KBC (P63/mmc)

This crystal was modelled from NaBC (P63/mmc) by replacing Na by K.

We optimised the atoms and lattice with plane-wave r2SCAN in VASP, keeping the symmetry. For comparison we relaxed it with the hybrid HSE06 (VASP).

Computing times, on virtual CPUs of a shared Intel Xeon server
Method | k-points | One run
r2SCAN (VASP) | 14×14×4 | not given
TASK (GPAW) | 14×14×4 | 73 s on 2 CPUs
SCAN (VASP) | 14×14×4 | not given
M11 (VASP) | 8×8×2 | not given
HSE06 (VASP) | 5×5×2 | not given
RPA@r2SCAN (VASP) | n/a | not given
One run is the wall time to compute the 6-atom cell from scratch, at fixed geometry with those k-points, plus any analysis of its bands, orbitals and charges, which differs between methods. Semilocal runs correct the energies, forces and stresses of HSE06 (VASP) for a coarse k-mesh, and a single run's time leaves them out. The RPA's time for a cell covers about twenty starts of its program, on the primitive cell and several k-meshes, which count as one run.

The formation energy's elemental references include diamond-cubic C. A mobility here is the drift mobility that phonons alone allow, with no impurities, defects or alloy disorder; a Hall mobility can be 0.6 to 2 times that. It is from the Boltzmann equation at the r2SCAN geometry, with bands fitted to a separate HSE06 run and spin–orbit coupling added. The phonons and couplings are PBEsol's, as the program for them takes no meta-GGA. The phonons are adjusted to match the speeds of sound and zone-centre vibrations of r2SCAN (VASP), and PBEsol's permittivity is lowered by a rule tuned to measured ones. In tests with r2SCAN the mobility was 0.7 to 1.2 times the highest measured one for the purest crystals (Si, Ge, GaAs and InP). Across 33 crystals this ratio was typically 1.3, as it was with PBEsol, and between 0.8 and 5 in four cases out of five. A change of under about 10% can be numerical. For holes, two kinds of valley lie so close in energy that HSE06's usual error could change the mobility greatly. The HSE06 k-mesh is coarse, which can put its gap about 0.05 eV off.

The crystal is hexagonal (P63/mmc). Its primitive cell in extended XYZ format, in Å:
6
Lattice="2.8569 0 0 -1.4284 2.4741 0 0 0 9.8151" pbc="T T T"
B 0 1.649 2.454
B 1.428 0.825 7.361
C 0 1.649 7.361
C 1.428 0.825 2.454
K 0 0 0
K 0 0 4.908

Band gap (eV): r2SCAN gives 0.34, HSE06 gives 1.11
Formation energy (eV/atom): r2SCAN gives 0.121, HSE06 gives 0.252
Volume per atom (Å³): r2SCAN gives 11.56, HSE06 gives 11.53
Electron mobility at 300 K (mean over directions), in cm²/(V s): r2SCAN gives 254

In r2SCAN the gap is indirect; the valence edge is mainly C p and B p; the conduction edge is mainly K d and B p. M11 typically makes a semiconductor's gap 4.2 eV too wide. The hybrid M11 in the program VASP disagrees on the band gap, giving 4.95 eV. LDA in the program GPAW disagrees on the band gap, giving 0.00 eV.

At 0 K, r2SCAN finds no imaginary vibration at the zone centre. In r2SCAN it is unstable against its elements. The RPA's numerical error is about 5 meV per atom in a crystal with a clear gap and 15 in one without, or at times three times that, so it doesn't resolve smaller differences. In RPA@r2SCAN (VASP), at the r2SCAN geometry, this crystal's formation energy from the elements is 0.144 eV/atom.